Relaxed structures: Zr3TaAl2C2

A uniaxial stress strained Zr3TaAl2C2 along [0001]. Positive strain is tensile. The atoms and the rest of the lattice relaxed, so that the only stress is the imposed one.

Zr3TaAl2C2 (P3m1), relaxed in r2SCAN (VASP):
{"group": "P3m1", "cell": {"a": 3.251, "c": 14.406}, "sites": [["Al", "1a", 0, 0, 0.7518], ["Al", "1c", "2/3", "1/3", 0.2427], ["C", "1b", "1/3", "2/3", 0.0095], ["C", "1b", "1/3", "2/3", 0.4968], ["Ta", "1a", 0, 0, 0.0899], ["Zr", "1a", 0, 0, 0.4065], ["Zr", "1c", "2/3", "1/3", 0.5857], ["Zr", "1c", "2/3", "1/3", 0.9171]]}

Zr3TaAl2C2 (P3m1), relaxed in PBE (VASP):
{"group": "P3m1", "cell": {"a": 3.257, "c": 14.435}, "sites": [["Al", "1a", 0, 0, 0.7516], ["Al", "1c", "2/3", "1/3", 0.2432], ["C", "1b", "1/3", "2/3", 0.009], ["C", "1b", "1/3", "2/3", 0.4968], ["Ta", "1a", 0, 0, 0.0896], ["Zr", "1a", 0, 0, 0.407], ["Zr", "1c", "2/3", "1/3", 0.5854], ["Zr", "1c", "2/3", "1/3", 0.9173]]}

Zr3TaAl2C2 (P3m1), relaxed in PW91 (GPAW):
{"group": "P3m1", "cell": {"a": 3.255, "c": 14.407}, "sites": [["Al", "1a", 0, 0, 0.7516], ["Al", "1c", "2/3", "1/3", 0.2433], ["C", "1b", "1/3", "2/3", 0.0087], ["C", "1b", "1/3", "2/3", 0.4969], ["Ta", "1a", 0, 0, 0.0896], ["Zr", "1a", 0, 0, 0.4072], ["Zr", "1c", "2/3", "1/3", 0.5854], ["Zr", "1c", "2/3", "1/3", 0.9173]]}

Zr3TaAl2C2 (P3m1), -1.5% uniaxial strain along [0001], relaxed in r2SCAN (VASP):
{"group": "P3m1", "cell": {"a": 3.264, "c": 14.189}, "sites": [["Al", "1a", 0, 0, 0.7518], ["Al", "1c", "2/3", "1/3", 0.2429], ["C", "1b", "1/3", "2/3", 0.0092], ["C", "1b", "1/3", "2/3", 0.497], ["Ta", "1a", 0, 0, 0.09], ["Zr", "1a", 0, 0, 0.4061], ["Zr", "1c", "2/3", "1/3", 0.5864], ["Zr", "1c", "2/3", "1/3", 0.9165]]}

Zr3TaAl2C2 (P3m1), -1.5% uniaxial strain along [0001], relaxed in PBE (VASP):
{"group": "P3m1", "cell": {"a": 3.27, "c": 14.219}, "sites": [["Al", "1a", 0, 0, 0.7517], ["Al", "1c", "2/3", "1/3", 0.2434], ["C", "1b", "1/3", "2/3", 0.0088], ["C", "1b", "1/3", "2/3", 0.497], ["Ta", "1a", 0, 0, 0.0898], ["Zr", "1a", 0, 0, 0.4065], ["Zr", "1c", "2/3", "1/3", 0.5862], ["Zr", "1c", "2/3", "1/3", 0.9167]]}

Zr3TaAl2C2 (P3m1), -0.75% uniaxial strain along [0001], relaxed in r2SCAN (VASP):
{"group": "P3m1", "cell": {"a": 3.258, "c": 14.297}, "sites": [["Al", "1a", 0, 0, 0.7518], ["Al", "1c", "2/3", "1/3", 0.2428], ["C", "1b", "1/3", "2/3", 0.0094], ["C", "1b", "1/3", "2/3", 0.4969], ["Ta", "1a", 0, 0, 0.09], ["Zr", "1a", 0, 0, 0.4063], ["Zr", "1c", "2/3", "1/3", 0.5861], ["Zr", "1c", "2/3", "1/3", 0.9168]]}

Zr3TaAl2C2 (P3m1), -0.75% uniaxial strain along [0001], relaxed in PBE (VASP):
{"group": "P3m1", "cell": {"a": 3.263, "c": 14.327}, "sites": [["Al", "1a", 0, 0, 0.7517], ["Al", "1c", "2/3", "1/3", 0.2433], ["C", "1b", "1/3", "2/3", 0.0089], ["C", "1b", "1/3", "2/3", 0.4969], ["Ta", "1a", 0, 0, 0.0897], ["Zr", "1a", 0, 0, 0.4068], ["Zr", "1c", "2/3", "1/3", 0.5858], ["Zr", "1c", "2/3", "1/3", 0.917]]}

Zr3TaAl2C2 (P3m1), +0.75% uniaxial strain along [0001], relaxed in r2SCAN (VASP):
{"group": "P3m1", "cell": {"a": 3.245, "c": 14.513}, "sites": [["Al", "1a", 0, 0, 0.7517], ["Al", "1c", "2/3", "1/3", 0.2426], ["C", "1b", "1/3", "2/3", 0.0097], ["C", "1b", "1/3", "2/3", 0.4967], ["Ta", "1a", 0, 0, 0.0898], ["Zr", "1a", 0, 0, 0.4068], ["Zr", "1c", "2/3", "1/3", 0.5853], ["Zr", "1c", "2/3", "1/3", 0.9174]]}

Zr3TaAl2C2 (P3m1), +0.75% uniaxial strain along [0001], relaxed in PBE (VASP):
{"group": "P3m1", "cell": {"a": 3.25, "c": 14.543}, "sites": [["Al", "1a", 0, 0, 0.7516], ["Al", "1c", "2/3", "1/3", 0.2431], ["C", "1b", "1/3", "2/3", 0.0092], ["C", "1b", "1/3", "2/3", 0.4967], ["Ta", "1a", 0, 0, 0.0895], ["Zr", "1a", 0, 0, 0.4073], ["Zr", "1c", "2/3", "1/3", 0.5851], ["Zr", "1c", "2/3", "1/3", 0.9175]]}

Zr3TaAl2C2 (P3m1), +1.5% uniaxial strain along [0001], relaxed in r2SCAN (VASP):
{"group": "P3m1", "cell": {"a": 3.239, "c": 14.621}, "sites": [["Al", "1a", 0, 0, 0.7517], ["Al", "1c", "2/3", "1/3", 0.2425], ["C", "1b", "1/3", "2/3", 0.0098], ["C", "1b", "1/3", "2/3", 0.4966], ["Ta", "1a", 0, 0, 0.0897], ["Zr", "1a", 0, 0, 0.407], ["Zr", "1c", "2/3", "1/3", 0.5849], ["Zr", "1c", "2/3", "1/3", 0.9176]]}

Zr3TaAl2C2 (P3m1), +1.5% uniaxial strain along [0001], relaxed in PBE (VASP):
{"group": "P3m1", "cell": {"a": 3.244, "c": 14.652}, "sites": [["Al", "1a", 0, 0, 0.7516], ["Al", "1c", "2/3", "1/3", 0.2429], ["C", "1b", "1/3", "2/3", 0.0093], ["C", "1b", "1/3", "2/3", 0.4967], ["Ta", "1a", 0, 0, 0.0894], ["Zr", "1a", 0, 0, 0.4075], ["Zr", "1c", "2/3", "1/3", 0.5847], ["Zr", "1c", "2/3", "1/3", 0.9178]]}

Zr3TaAl2C2 (P3m1), +1.5% uniaxial strain along [0001], relaxed in PW91 (GPAW):
{"group": "P3m1", "cell": {"a": 3.242, "c": 14.624}, "sites": [["Al", "1a", 0, 0, 0.7516], ["Al", "1c", "2/3", "1/3", 0.2431], ["C", "1b", "1/3", "2/3", 0.0089], ["C", "1b", "1/3", "2/3", 0.4967], ["Ta", "1a", 0, 0, 0.0895], ["Zr", "1a", 0, 0, 0.4077], ["Zr", "1c", "2/3", "1/3", 0.5846], ["Zr", "1c", "2/3", "1/3", 0.9179]]}

Zr3TaAl2C2 (P3m1), +1.5% uniaxial strain along [0001], other dimensions held, relaxed in r2SCAN (VASP):
{"group": "P3m1", "cell": {"a": 3.251, "c": 14.621}, "sites": [["Al", "1a", 0, 0, 0.7517], ["Al", "1c", "2/3", "1/3", 0.2424], ["C", "1b", "1/3", "2/3", 0.0098], ["C", "1b", "1/3", "2/3", 0.4966], ["Ta", "1a", 0, 0, 0.0895], ["Zr", "1a", 0, 0, 0.4072], ["Zr", "1c", "2/3", "1/3", 0.5848], ["Zr", "1c", "2/3", "1/3", 0.9179]]}

Zr3TaAl2C2 (P3m1), +1.5% uniaxial strain along [0001], other dimensions held, relaxed in PBE (VASP):
{"group": "P3m1", "cell": {"a": 3.257, "c": 14.652}, "sites": [["Al", "1a", 0, 0, 0.7516], ["Al", "1c", "2/3", "1/3", 0.2429], ["C", "1b", "1/3", "2/3", 0.0093], ["C", "1b", "1/3", "2/3", 0.4967], ["Ta", "1a", 0, 0, 0.0892], ["Zr", "1a", 0, 0, 0.4077], ["Zr", "1c", "2/3", "1/3", 0.5845], ["Zr", "1c", "2/3", "1/3", 0.9181]]}
